Hexagonal Gd3Pt6NiC2 from first principles

The starting structure is that of Dy3Ni7B2 (P63/mmc), with Dy replaced by Gd, the Ni on one of its sites replaced by Pt, and B replaced by C.

Method
VASP relaxed the atoms and the lattice in PBE+U, with PBE PAW potentials (C, Ni_pv, Gd, Pt), a 520 eV cutoff, Gaussian smearing of 0.1 eV, U = 6 eV on Gd f and 6×6×2 k-points along the computed cell's own vectors. The spins are collinear and spin–orbit coupling is left out, so no moment has an orbital part. An atom's moment is the part within a sphere round it, so the atoms' moments needn't add up to the cell's. In a test, a search of spin orders like the one below ended with antiparallel spins for three in four known antiferromagnets, and with parallel ones for seven in eight ferromagnets.

Computing times, on virtual CPUs of a shared server
Method | k-points | Work | Runs | Total CPU time
PBE+U (VASP) | 6×6×2 | 1 cell of 24 atoms, relaxed | 5 | 21 h
A total includes any relaxation, mostly from another method's geometry, and further runs for band edges, spin states, other properties or references, whose cells and meshes can differ.

The PBE+U formation energy is against the pure elements, each relaxed by the same method, and has no fitted corrections. In a test on known compounds, such values lay typically 0.05 eV per atom from measured enthalpies, and over 0.18 in one case of ten. It doesn't show whether the crystal is stable against other compounds.

Structure
The crystal is hexagonal (P63/mmc). Its 24-atom cell in extended XYZ format, in Å:
24
Lattice="5.5322 0 0 -2.7661 4.7911 0 0 0 14.7967" pbc="T T T"
C 0 3.194 11.098
C 2.766 1.597 3.699
C 0 0 3.699
C 0 0 11.098
Ni 0 0 7.398
Ni 0 0 0
Gd 2.766 1.597 14.307
Gd 0 3.194 6.908
Gd 0 3.194 0.49
Gd 2.766 1.597 7.889
Gd 0 3.194 3.699
Gd 2.766 1.597 11.098
Pt 1.378 3.99 12.604
Pt -1.378 3.99 12.604
Pt 0 1.603 9.591
Pt 4.144 0.801 2.193
Pt 1.388 0.801 2.193
Pt 1.378 3.99 9.591
Pt -1.378 3.99 9.591
Pt 4.144 0.801 5.206
Pt 1.388 0.801 5.206
Pt 2.766 3.188 2.193
Pt 2.766 3.188 5.206
Pt 0 1.603 12.604

Spin moments in μB, in the same order of atoms:
PBE+U: −0.01 −0.01 0.02 0.02 −0.02 −0.02 6.96 6.96 6.96 6.96 6.99 6.99 0.00 0.00 0.00 0.00 0.00 0.00 0.00 0.00 0.00 0.00 0.00 0.00

Results
Property | Method and value
Net spin moment of the 24-atom cell | PBE+U gives 44.04 μB
Formation energy | PBE+U gives −0.330 eV/atom
Volume | PBE+U gives 16.34 Å³ per atom

In PBE+U the state given has parallel spins, and no gap or one of under 0.1 eV. Its spins started with sizes of 1.5 μB on Ni and 7 μB on Gd. The crystal was first relaxed from a start with the spin of Gd opposed to those of the 3d metals, and two other patterns of signs were then tried at that geometry. The first state is the one given. The nearest other had antiparallel spins that cancel, and lay 31 meV per atom of Gd above it. An order that wasn't tried may lie lower. The relaxation kept the symmetry of the atoms and their starting spins. Any distortions of under 0.02 Å were then averaged out.